Relaxed structures: Y2AsSb

The As and Sb atoms of Y2AsSb were arranged in different patterns on the sites that they share. All patterns used one cell of 16 atoms with 8 of these sites, and the atoms and the lattice relaxed.

Y2AsSb (P63/mmc), relaxed in PBEsol (VASP):
{"group": "P6_3/mmc", "cell": {"a": 4.167, "c": 14.077}, "sites": [["As", "2a", 0, 0, 0], ["Sb", "2c", "1/3", "2/3", 0.25], ["Y", "4f", "1/3", "2/3", 0.6137]]}

Y2AsSb (P-3m1), relaxed in PBEsol (VASP):
{"group": "P-3m1", "cell": {"a": 4.154, "c": 28.453}, "sites": [["As", "1a", 0, 0, 0], ["As", "1b", 0, 0, 0.5], ["As", "2d", "1/3", "2/3", 0.1188], ["Sb", "2c", 0, 0, 0.2445], ["Sb", "2d", "1/3", "2/3", 0.6243], ["Y", "2d", "1/3", "2/3", 0.3088], ["Y", "2d", "1/3", "2/3", 0.4439], ["Y", "2d", "1/3", "2/3", 0.8216], ["Y", "2d", "1/3", "2/3", 0.9434]]}

Y2AsSb (P-6m2), relaxed in PBEsol (VASP):
{"group": "P-6m2", "cell": {"a": 4.156, "c": 28.435}, "sites": [["As", "2g", 0, 0, 0.1239], ["As", "2i", "2/3", "1/3", 0.2428], ["Sb", "1c", "1/3", "2/3", 0], ["Sb", "1d", "1/3", "2/3", 0.5], ["Sb", "2g", 0, 0, 0.3686], ["Y", "2h", "1/3", "2/3", 0.181], ["Y", "2h", "1/3", "2/3", 0.3027], ["Y", "2i", "2/3", "1/3", 0.068], ["Y", "2i", "2/3", "1/3", 0.4325]]}

Y2AsSb (P3m1), relaxed in PBEsol (VASP):
{"group": "P3m1", "cell": {"a": 4.153, "c": 14.231}, "sites": [["As", "1a", 0, 0, 0.9947], ["As", "1c", "2/3", "1/3", 0.7569], ["Sb", "1a", 0, 0, 0.5054], ["Sb", "1b", "1/3", "2/3", 0.2429], ["Y", "1b", "1/3", "2/3", 0.6373], ["Y", "1b", "1/3", "2/3", 0.8804], ["Y", "1c", "2/3", "1/3", 0.1057], ["Y", "1c", "2/3", "1/3", 0.3768]]}
